Relaxed structures: TaTi2Sn2Se10

One point defect at a time was put into TaTi2Sn2Se10: Ti vacancy (site 1 of 2); Sn vacancy (site 1 of 2); Se-on-Sn antisite (site 2 of 2). The perfect cell has 45 atoms. Its lattice was held, and the atoms relaxed.

TaTi2Sn2Se10 (P3m1), relaxed in r2SCAN+D3(BJ):
{"group": "P3m1", "cell": {"a": 3.654, "c": 30.782}, "sites": [["Se", "1b", "1/3", "2/3", 0.0495], ["Se", "1b", "1/3", "2/3", 0.2581], ["Se", "1b", "1/3", "2/3", 0.4536], ["Se", "1b", "1/3", "2/3", 0.6463], ["Se", "1b", "1/3", "2/3", 0.8447], ["Se", "1c", "2/3", "1/3", 0.1523], ["Se", "1c", "2/3", "1/3", 0.3579], ["Se", "1c", "2/3", "1/3", 0.5506], ["Se", "1c", "2/3", "1/3", 0.7434], ["Se", "1c", "2/3", "1/3", 0.9436], ["Sn", "1a", 0, 0, 0.2053], ["Sn", "1a", 0, 0, 0.9966], ["Ta", "1a", 0, 0, 0.794], ["Ti", "1a", 0, 0, 0.4058], ["Ti", "1a", 0, 0, 0.5982]]}

TaTi2Sn2Se10 (P3m1), relaxed in rVV10:
{"group": "P3m1", "cell": {"a": 3.718, "c": 30.699}, "sites": [["Se", "1b", "1/3", "2/3", 0.154], ["Se", "1b", "1/3", "2/3", 0.353], ["Se", "1b", "1/3", "2/3", 0.546], ["Se", "1b", "1/3", "2/3", 0.7404], ["Se", "1b", "1/3", "2/3", 0.9484], ["Se", "1c", "2/3", "1/3", 0.0577], ["Se", "1c", "2/3", "1/3", 0.2572], ["Se", "1c", "2/3", "1/3", 0.4503], ["Se", "1c", "2/3", "1/3", 0.6434], ["Se", "1c", "2/3", "1/3", 0.8497], ["Sn", "1a", 0, 0, 0.0029], ["Sn", "1a", 0, 0, 0.795], ["Ta", "1a", 0, 0, 0.2056], ["Ti", "1a", 0, 0, 0.4018], ["Ti", "1a", 0, 0, 0.5947]]}

A neutral Ti vacancy (site 1 of 2) in TaTi2Sn2Se10 (P3m1), 45-atom cell, relaxed in r2SCAN+D3(BJ):
44
Lattice="5.4804 3.1641 0 0 -6.3282 0 0 0 -30.7821" pbc="T T T"
Se 0.061 -4.187 -29.263
Se 1.888 -1.022 -29.263
Se 3.714 2.141 -29.263
Se 0.257 -1.993 -26.087
Se 3.907 -1.986 -26.087
Se 2.09 1.177 -26.068
Sn 0.264 0.124 -24.46
Sn 2.091 -3.034 -24.446
Sn 3.925 0.12 -24.444
Se 0.264 -4.087 -22.819
Se 2.098 -0.94 -22.817
Se 3.949 2.25 -22.823
Se 2.286 1.252 -20.05
Se 4.047 -1.989 -19.386
Se 0.334 -1.687 -19.273
Ti 1.887 -3.439 -18.309
Ti 3.636 0.278 -18.326
Se 5.192 -1.472 -17.358
Se 1.482 -1.172 -17.245
Se 3.238 -4.413 -16.589
Se 3.421 -2.21 -13.86
Se 5.259 0.939 -13.857
Se 1.59 -5.387 -13.847
Ti 1.605 -3.278 -12.376
Ti 5.256 -3.285 -12.391
Ti 3.435 -0.116 -12.377
Se 3.43 -4.326 -10.91
Se 1.601 -1.162 -10.909
Se 5.255 -1.166 -10.909
Se 1.724 -5.322 -7.912
Se 3.551 -2.157 -7.912
Se 5.378 1.006 -7.912
Ta 1.727 -3.211 -6.354
Ta 5.379 -3.211 -6.354
Ta 3.553 -0.046 -6.354
Se 3.556 -4.264 -4.793
Se 1.729 -1.1 -4.794
Se 5.383 -1.1 -4.794
Se 0.045 -2.086 -1.74
Se 3.698 -2.086 -1.74
Se 1.871 1.079 -1.741
Sn 1.88 -3.137 -0.108
Sn 0.053 0.028 -0.108
Sn 3.706 0.028 -0.108

A neutral Ti vacancy (site 1 of 2) in TaTi2Sn2Se10 (P3m1), 45-atom cell, relaxed in rVV10:
44
Lattice="5.5776 3.2202 0 0 -6.4405 0 0 0 -30.6986" pbc="T T T"
Se 0.063 -4.261 -29.109
Se 1.922 -1.04 -29.109
Se 3.78 2.18 -29.109
Se 0.242 -2.044 -26.065
Se 3.953 -2.028 -26.064
Se 2.115 1.188 -26.039
Sn 2.111 -3.096 -24.369
Sn 0.252 0.117 -24.398
Sn 3.98 0.11 -24.363
Se 0.253 -4.17 -22.697
Se 2.12 -0.971 -22.693
Se 4.02 2.289 -22.697
Se 2.333 1.26 -20.039
Se 4.087 -2.002 -19.414
Se 0.348 -1.699 -19.261
Ti 1.885 -3.518 -18.28
Ti 3.745 0.303 -18.314
Se 5.282 -1.517 -17.333
Se 1.545 -1.212 -17.18
Se 3.29 -4.48 -16.556
Se 3.483 -2.233 -13.866
Se 5.357 0.968 -13.861
Se 1.622 -5.467 -13.848
Ti 1.652 -3.342 -12.352
Ti 3.517 -0.125 -12.356
Ti 5.367 3.086 -12.387
Se 3.496 -4.386 -10.869
Se 1.633 -1.167 -10.869
Se 5.351 -1.173 -10.869
Se 1.759 -5.414 -7.908
Se 3.619 -2.193 -7.909
Se 5.478 1.027 -7.909
Ta 1.762 -3.265 -6.325
Ta 5.48 -3.266 -6.324
Ta 3.621 -0.045 -6.325
Se 3.623 -4.338 -4.738
Se 1.764 -1.118 -4.739
Se 5.483 -1.118 -4.739
Se 0.042 -2.123 -1.766
Se 3.761 -2.124 -1.766
Se 1.901 1.096 -1.768
Sn 1.912 -3.192 -0.085
Sn 0.054 0.029 -0.084
Sn 3.771 0.029 -0.085

A neutral Sn vacancy (site 1 of 2) in TaTi2Sn2Se10 (P3m1), 45-atom cell, relaxed in r2SCAN+D3(BJ):
{"group": "P31m", "cell": {"a": 6.328, "c": 30.782}, "sites": [["Se", "3c", 0, 0.3091, 0.0573], ["Se", "3c", 0, 0.3326, 0.8494], ["Se", "3c", 0, 0.3328, 0.2543], ["Se", "3c", 0, 0.3333, 0.6424], ["Se", "3c", 0, 0.3334, 0.4485], ["Se", "3c", 0, 0.6653, 0.1528], ["Se", "3c", 0, 0.6658, 0.7433], ["Se", "3c", 0, 0.6666, 0.5466], ["Se", "3c", 0, 0.6667, 0.3527], ["Se", "3c", 0, 0.6705, 0.9525], ["Sn", "1a", 0, 0, 0.7962], ["Sn", "2b", "1/3", "2/3", 0.0058], ["Sn", "2b", "1/3", "2/3", 0.7967], ["Ta", "1a", 0, 0, 0.2031], ["Ta", "2b", "1/3", "2/3", 0.2037], ["Ti", "1a", 0, 0, 0.4008], ["Ti", "1a", 0, 0, 0.5946], ["Ti", "2b", "1/3", "2/3", 0.4008], ["Ti", "2b", "1/3", "2/3", 0.5946]]}

A neutral Sn vacancy (site 1 of 2) in TaTi2Sn2Se10 (P3m1), 45-atom cell, relaxed in rVV10:
{"group": "P31m", "cell": {"a": 6.44, "c": 30.699}, "sites": [["Se", "3c", 0, 0.3008, 0.0566], ["Se", "3c", 0, 0.3328, 0.2551], ["Se", "3c", 0, 0.3331, 0.8523], ["Se", "3c", 0, 0.3333, 0.6441], ["Se", "3c", 0, 0.3333, 0.4497], ["Se", "3c", 0, 0.6655, 0.1515], ["Se", "3c", 0, 0.6656, 0.7424], ["Se", "3c", 0, 0.6666, 0.5467], ["Se", "3c", 0, 0.6667, 0.3523], ["Se", "3c", 0, 0.6806, 0.9487], ["Sn", "1a", 0, 0, 0.7972], ["Sn", "2b", "1/3", "2/3", 0.0032], ["Sn", "2b", "1/3", "2/3", 0.7976], ["Ta", "1a", 0, 0, 0.2029], ["Ta", "2b", "1/3", "2/3", 0.2034], ["Ti", "1a", 0, 0, 0.4012], ["Ti", "1a", 0, 0, 0.5955], ["Ti", "2b", "1/3", "2/3", 0.4012], ["Ti", "2b", "1/3", "2/3", 0.5955]]}

A neutral Se-on-Sn antisite (site 2 of 2) in TaTi2Sn2Se10 (P3m1), 45-atom cell, relaxed in r2SCAN+D3(BJ):
{"group": "P31m", "cell": {"a": 6.328, "c": 30.782}, "sites": [["Se", "1a", 0, 0, 0.7945], ["Se", "3c", 0, 0.3261, 0.8475], ["Se", "3c", 0, 0.3331, 0.0559], ["Se", "3c", 0, 0.3333, 0.2565], ["Se", "3c", 0, 0.3333, 0.4496], ["Se", "3c", 0, 0.3338, 0.6426], ["Se", "3c", 0, 0.6662, 0.9499], ["Se", "3c", 0, 0.6666, 0.1552], ["Se", "3c", 0, 0.6667, 0.3538], ["Se", "3c", 0, 0.6669, 0.5468], ["Se", "3c", 0, 0.6738, 0.7421], ["Sn", "1a", 0, 0, 0.0027], ["Sn", "2b", "1/3", "2/3", 0.0029], ["Sn", "2b", "1/3", "2/3", 0.7949], ["Ta", "1a", 0, 0, 0.2059], ["Ta", "2b", "1/3", "2/3", 0.2059], ["Ti", "1a", 0, 0, 0.4019], ["Ti", "1a", 0, 0, 0.5947], ["Ti", "2b", "1/3", "2/3", 0.4019], ["Ti", "2b", "1/3", "2/3", 0.5946]]}

A neutral Se-on-Sn antisite (site 2 of 2) in TaTi2Sn2Se10 (P3m1), 45-atom cell, relaxed in rVV10:
{"group": "P31m", "cell": {"a": 6.44, "c": 30.699}, "sites": [["Se", "1a", 0, 0, 0.7949], ["Se", "3c", 0, 0.3253, 0.8498], ["Se", "3c", 0, 0.3324, 0.0571], ["Se", "3c", 0, 0.3333, 0.2569], ["Se", "3c", 0, 0.3333, 0.4504], ["Se", "3c", 0, 0.3338, 0.644], ["Se", "3c", 0, 0.6654, 0.9478], ["Se", "3c", 0, 0.6666, 0.1536], ["Se", "3c", 0, 0.6667, 0.353], ["Se", "3c", 0, 0.6669, 0.5466], ["Se", "3c", 0, 0.6738, 0.7408], ["Sn", "1a", 0, 0, 0.002], ["Sn", "2b", "1/3", "2/3", 0.0026], ["Sn", "2b", "1/3", "2/3", 0.7955], ["Ta", "1a", 0, 0, 0.2053], ["Ta", "2b", "1/3", "2/3", 0.2053], ["Ti", "1a", 0, 0, 0.4019], ["Ti", "1a", 0, 0, 0.5951], ["Ti", "2b", "1/3", "2/3", 0.4019], ["Ti", "2b", "1/3", "2/3", 0.5952]]}
